Eu2SrWO6 (I4/m)

The starting structure is that of Ba2CaWO6 (I4/m), with Ba replaced by Eu, and Ca replaced by Sr.

Method
VASP relaxed the atoms and the lattice in PBE+U, with PBE PAW potentials (O, Sr_sv, Eu, W_sv), a 520 eV cutoff, Gaussian smearing of 0.05 eV, U = 6.2 eV on W d, U = 6 eV on Eu f and 5×5×5 k-points along the computed cell's own vectors. The spins are collinear and spin–orbit coupling is left out, so no moment has an orbital part. An atom's moment is the part within a sphere round it, so the atoms' moments needn't add up to the cell's. In a test, a search of spin orders like the one below ended with antiparallel spins for three in four known antiferromagnets, and with parallel ones for seven in eight ferromagnets.

Computing times, on virtual CPUs of a shared server
Method | k-points | Work | Runs | Total CPU time
PBE+U (VASP) | 5×5×5 | 1 cell of 10 atoms, relaxed | 5 | 3.1 h
A total includes any relaxation, mostly from another method's geometry, and further runs for band edges, spin states, other properties or references, whose cells and meshes can differ.

A machine-learned potential finds that the relaxed structure, once disturbed, distorts and gains about 62 meV per atom or more. The PBE+U formation energy is against the pure elements, each relaxed by the same method but with no U on W. It includes the fitted corrections of Wang et al. (2021) that the Materials Project uses: −0.687 eV for each O and −4.438 eV for each W. In a test on known compounds, such values lay typically 0.05 eV per atom from measured enthalpies, and over 0.18 in one case of ten. It doesn't show whether the crystal is stable against other compounds.

Structure
The crystal is tetragonal, I4/m (No. 87), with a = 5.954 Å, c = 8.660 Å. These and the sites are of the conventional cell, and the computed one has 10 atoms.

Element | Site | Position | Spin moment in PBE+U (μB)
O | 4e | 0, 0, 0.2741 | −0.02
O | 8h | 0.3585, 0.2034, 0 | −0.02
Sr | 2a | 0, 0, 0 | 0.00
Eu | 4d | 0, 1/2, 1/4 | 6.74
W | 2b | 0, 0, 1/2 | 0.01

Results
Net spin moment of the 10-atom cell: PBE+U gives 14.00 μB
Formation energy: PBE+U gives −2.930 eV/atom
Volume: PBE+U gives 15.35 Å³ per atom

In PBE+U the state given has parallel spins, and a gap at the computed k-points. Its spins started with sizes of 7 μB on Eu and 0.6 μB on W. The crystal was first relaxed from a start with parallel spins, and two other patterns of signs were then tried at that geometry. The first state is the one given. The nearest other had antiparallel spins that cancel, and lay within 1 meV per atom of Eu of it, above or below. So small a difference leaves the true order open. The relaxation kept the symmetry of the atoms and their starting spins. Any distortions of under 0.02 Å were then averaged out.